ZrNiRh2 (Pmmm)

This crystal was derived from ScMnRh2 (P4/mmm) by replacing Sc by Ti, then replacing Ti by Zr, then replacing Mn by Ni.

How was it computed?
r2SCAN: meta-GGA DFT (VASP), gave the structure
PBEsol: plane-wave DFT (VASP), relaxed for itself
PET-OMat-S: machine-learned potential, relaxed for itself

Computing times, on virtual CPUs of a shared AMD EPYC server
Method | k-points | One run
r2SCAN (VASP) | 11×9×5 | not given
PBEsol (VASP) | 11×9×5 | not given
HLE17 (VASP) | 11×9×5 | not given
revTPSS (VASP) | 11×9×5 | not given
PET-OMat-S | n/a | under 1 s on 1 CPU
PBEsol+DMFT (w2dynamics) | 12×10×10 | 18 min on 8 CPUs
One run is the wall time to compute the 8-atom cell from scratch, at fixed geometry with those k-points, plus any analysis of its bands, orbitals and charges, which differs between methods. DMFT's k-points and times are for primitive cells, which can have fewer atoms, and one run covers its bands and all the iterations of its loop.

To within 0.02 Å, the relaxed crystal has the higher symmetry P4/mmm. In a test of crystals so near a higher symmetry, about one in twenty had stopped over 1 meV per atom short of its minimum. The properties listed below are for a state with no moment on Ni. The density of states is a broadened average over interpolated bands, and can be 20% or more from the value at the Fermi level itself.

What does the calculation predict?
Formation energy (eV/atom): r2SCAN gives −0.647, PBEsol gives −0.622, PET-OMat-S gives −0.621
Volume per atom (Å³): r2SCAN gives 14.49, PBEsol gives 14.20, PET-OMat-S gives 14.74
Bulk modulus (GPa): PET-OMat-S gives 193
Density of states within 0.4 eV of E_F (states/eV per atom): r2SCAN gives 0.92, PBEsol gives 0.97

It has no band gap in r2SCAN, and the states at the Fermi level are mainly Rh d and Ni d. Dynamical mean-field theory (PBEsol+DMFT in w2dynamics; U = 8.5 eV and J = 0.93 eV on Ni d; U = 4.5 eV and J = 0.67 eV on Rh d) describes the paramagnet at 600 K. Such results depend on U and J. The paramagnet is a Fermi liquid. It has a mass enhancement of 1.4 and no large unscreened d moment.

What is known of its stability?
At 0 K, PET-OMat-S finds no imaginary vibration in a supercell of 32 atoms.

Where are the atoms?
The crystal is orthorhombic (Pmmm). Its 8-atom cell in JSON:
{"lattice_angstrom": [[0.0, 0.0, 3.7613], [3.9328, 0.0, 0.0], [0.0, 7.8344, 0.0]], "species": ["Zr", "Zr", "Ni", "Ni", "Rh", "Rh", "Rh", "Rh"], "fractional": [[0.0, 0.0, 0.0], [0.0, 0.0, 0.5], [0.0, 0.5, 0.25], [0.0, 0.5, 0.75], [0.5, 0.0, 0.25], [0.5, 0.5, 0.0], [0.5, 0.0, 0.75], [0.5, 0.5, 0.5]]}